Relaxed structures: SrVO3

Films of SrVO3 with (010) faces were cut to different thicknesses. Each has the bulk's composition, and bare surfaces. Indices refer to the conventional cell of the ordered crystal (P21/m). The in-plane lattice was held at the bulk's, and all atoms relaxed.

SrVO3 (P21/m), spin-polarized, relaxed in HSE06:
{"group": "P2_1/m", "cell": {"a": 5.853, "b": 3.986, "c": 6.952, "beta": 110.85}, "sites": [["O", "2e", 0.2075, 0.75, 0.6458], ["O", "2e", 0.2126, 0.25, 0.1684], ["O", "2e", 0.4803, 0.25, 0.8833], ["Sr", "2e", 0.0172, 0.75, 0.2654], ["V", "2e", 0.4964, 0.75, 0.8402]]}

SrVO3 (P21/m), spin-polarized, relaxed in r2SCAN+D3(BJ)-ATM:
{"group": "P2_1/m", "cell": {"a": 5.811, "b": 3.998, "c": 6.869, "beta": 110.21}, "sites": [["O", "2e", 0.2036, 0.25, 0.1638], ["O", "2e", 0.2094, 0.75, 0.6426], ["O", "2e", 0.4845, 0.25, 0.8819], ["Sr", "2e", 0.0142, 0.75, 0.2616], ["V", "2e", 0.4982, 0.75, 0.8391]]}

The (010) surface of SrVO3 (P21/m), 4.0 Å film, spin-polarized, relaxed in HSE06:
10
Lattice="6.9426 -0.0043 0 -2.0758 5.4724 0 0 0 14.9805" pbc="T T F"
O 5.272 2.584 6.432
O 0.664 1.077 6.545
Sr 5.156 0.022 6.648
O 1.035 4.168 6.561
V 0.166 2.689 6.787
V 4.701 2.779 8.194
Sr -0.289 5.447 8.332
O 3.832 1.301 8.419
O 4.203 4.392 8.436
O -0.406 2.884 8.549

The (010) surface of SrVO3 (P21/m), 4.0 Å film, spin-polarized, relaxed in PBEsol:
10
Lattice="6.9233 -0.0013 0 -2.0676 5.4307 0 0 0 14.9805" pbc="T T F"
O 5.258 2.545 6.426
O 0.658 1.043 6.515
O 1.053 4.134 6.576
Sr 5.15 0.009 6.668
V 0.157 2.663 6.8
V 4.699 2.767 8.18
Sr -0.294 5.421 8.313
O 3.803 1.296 8.404
O 4.197 4.386 8.465
O -0.403 2.884 8.555

The (010) surface of SrVO3 (P21/m), 4.0 Å film, spin-polarized, relaxed in r2SCAN:
10
Lattice="6.9228 0.0129 0 -2.0563 5.4627 0 0 0 14.9805" pbc="T T F"
O 5.259 2.614 6.43
O 0.667 1.056 6.515
Sr 5.153 0.033 6.637
O 1.058 4.165 6.57
V 0.179 2.681 6.782
V 4.688 2.795 8.198
Sr -0.287 5.443 8.344
O 3.808 1.311 8.41
O 4.2 4.42 8.465
O -0.392 2.862 8.551

The (010) surface of SrVO3 (P21/m), 4.0 Å film, spin-polarized, relaxed in r2SCAN+D3(BJ)-ATM:
10
Lattice="6.8734 0.0258 0 -2.0314 5.4453 0 0 0 14.9805" pbc="T T F"
O 5.216 2.627 6.432
O 0.671 1.048 6.503
Sr 5.121 0.043 6.627
O 1.063 4.157 6.564
V 0.187 2.674 6.776
V 4.655 2.797 8.205
O 3.779 1.314 8.416
Sr -0.279 5.429 8.353
O -0.374 2.844 8.549
O 4.171 4.423 8.478

The (010) surface of SrVO3 (P21/m), 5.9 Å film, spin-polarized, relaxed in HSE06:
15
Lattice="6.9426 -0.0043 0 -2.0758 5.4724 0 0 0 16.961" pbc="T T F"
O 1.012 4.131 6.244
Sr 5.152 0.018 6.537
O 0.584 1.117 6.631
O 5.2 2.57 6.574
V 0.1 2.763 6.676
Sr 1.886 0.205 8.481
O 4.091 1.064 8.481
V 4.753 2.778 8.481
O -0.312 3.204 8.481
O 3.812 4.18 8.481
O 0.584 1.117 10.33
V 0.1 2.763 10.285
Sr 5.152 0.018 10.424
O 5.2 2.57 10.387
O 1.012 4.131 10.717

The (010) surface of SrVO3 (P21/m), 5.9 Å film, spin-polarized, relaxed in PBEsol:
15
Lattice="6.9233 -0.0013 0 -2.0676 5.4307 0 0 0 16.961" pbc="T T F"
O 1.034 4.091 6.252
Sr 5.13 0.028 6.552
O 0.59 1.08 6.605
O 5.195 2.545 6.588
V 0.11 2.729 6.699
Sr 1.856 0.214 8.481
O 4.049 1.054 8.481
V 4.726 2.776 8.481
O -0.325 3.197 8.481
O 3.807 4.216 8.481
V 0.11 2.729 10.262
Sr 5.13 0.028 10.409
O 0.59 1.08 10.356
O 5.195 2.545 10.373
O 1.034 4.091 10.709

The (010) surface of SrVO3 (P21/m), 5.9 Å film, spin-polarized, relaxed in r2SCAN:
15
Lattice="6.9228 0.0129 0 -2.0563 5.4627 0 0 0 16.961" pbc="T T F"
O 1.022 4.138 6.261
Sr 5.139 0.033 6.523
O 0.595 1.098 6.587
O 5.183 2.588 6.563
V 0.11 2.75 6.671
Sr 1.86 0.186 8.481
O 4.061 1.081 8.481
V 4.735 2.796 8.481
O -0.303 3.164 8.481
O 3.848 4.254 8.481
V 0.11 2.75 10.29
Sr 5.139 0.033 10.438
O 0.595 1.098 10.374
O 5.183 2.588 10.398
O 1.022 4.138 10.7

The (010) surface of SrVO3 (P21/m), 5.9 Å film, spin-polarized, relaxed in r2SCAN+D3(BJ)-ATM:
15
Lattice="6.8734 0.0258 0 -2.0314 5.4453 0 0 0 16.961" pbc="T T F"
O 1.022 4.133 6.262
Sr 5.1 0.045 6.516
O 0.6 1.088 6.564
O 5.14 2.599 6.558
V 0.117 2.739 6.663
Sr 1.829 0.174 8.481
O 4.019 1.095 8.481
V 4.704 2.799 8.481
O -0.283 3.126 8.481
O 3.857 4.284 8.481
V 0.117 2.739 10.298
Sr 5.1 0.045 10.445
O 0.6 1.088 10.397
O 5.14 2.599 10.403
O 1.022 4.133 10.699

The (010) surface of SrVO3 (P21/m), 7.9 Å film, spin-polarized, relaxed in HSE06:
20
Lattice="6.9426 -0.0043 0 -2.0758 5.4724 0 0 0 18.9415" pbc="T T F"
O 1.07 4.12 6.366
O 0.621 1.077 6.532
O 5.24 2.613 6.519
Sr 3.157 5.429 6.535
V 0.157 2.714 6.699
Sr 1.886 0.083 8.414
O 4.103 1.077 8.399
V 4.802 2.721 8.377
O -0.269 2.973 8.517
O 4.045 4.255 8.499
O 0.821 1.214 10.443
O 5.135 2.495 10.424
O 0.764 4.391 10.542
Sr 2.981 5.385 10.528
V 0.065 2.747 10.565
V 4.71 2.754 12.243
Sr 1.71 0.04 12.407
O -0.373 2.855 12.422
O 4.246 4.392 12.41
O 3.797 1.348 12.576

The (010) surface of SrVO3 (P21/m), 7.9 Å film, spin-polarized, relaxed in PBEsol:
20
Lattice="6.9233 -0.0013 0 -2.0676 5.4307 0 0 0 18.9415" pbc="T T F"
O 1.101 4.078 6.386
O 0.646 1.044 6.511
O 5.242 2.557 6.526
Sr 3.156 5.393 6.56
V 0.171 2.677 6.722
Sr 1.854 0.08 8.432
O 4.069 1.065 8.411
V 4.795 2.704 8.374
O -0.259 2.945 8.526
O 4.084 4.286 8.503
O 0.772 1.144 10.438
O 5.115 2.484 10.415
O 0.787 4.364 10.531
Sr 3.001 5.35 10.509
V 0.061 2.726 10.568
V 4.685 2.753 12.219
Sr 1.7 0.037 12.381
O -0.386 2.872 12.415
O 4.209 4.385 12.431
O 3.755 1.352 12.555

The (010) surface of SrVO3 (P21/m), 7.9 Å film, spin-polarized, relaxed in r2SCAN:
20
Lattice="6.9228 0.0129 0 -2.0563 5.4627 0 0 0 18.9415" pbc="T T F"
O 1.091 4.128 6.374
O 0.641 1.066 6.479
O 5.229 2.634 6.506
Sr 3.173 5.434 6.521
V 0.175 2.707 6.686
Sr 1.851 0.077 8.412
O 4.077 1.099 8.404
V 4.794 2.737 8.369
O -0.249 2.935 8.51
O 4.091 4.32 8.495
O 0.775 1.155 10.447
O 5.115 2.541 10.431
O 0.789 4.377 10.537
Sr 3.015 5.399 10.529
V 0.073 2.739 10.572
V 4.692 2.769 12.256
Sr 1.694 0.042 12.421
O -0.362 2.842 12.436
O 4.226 4.41 12.463
O 3.775 1.348 12.567

The (010) surface of SrVO3 (P21/m), 7.9 Å film, spin-polarized, relaxed in r2SCAN+D3(BJ)-ATM:
20
Lattice="6.8734 0.0258 0 -2.0314 5.4453 0 0 0 18.9415" pbc="T T F"
O 1.095 4.123 6.374
O 0.649 1.061 6.46
O 5.188 2.648 6.503
Sr 3.164 5.427 6.514
V 0.184 2.699 6.68
Sr 1.827 0.076 8.414
O 4.042 1.111 8.406
V 4.761 2.741 8.368
O -0.232 2.909 8.508
O 4.079 4.336 8.493
O 0.763 1.135 10.448
O 5.074 2.562 10.433
O 0.8 4.361 10.535
Sr 3.015 5.396 10.527
V 0.081 2.73 10.573
V 4.658 2.772 12.261
Sr 1.678 0.044 12.428
O -0.346 2.823 12.438
O 4.193 4.41 12.481
O 3.747 1.348 12.568
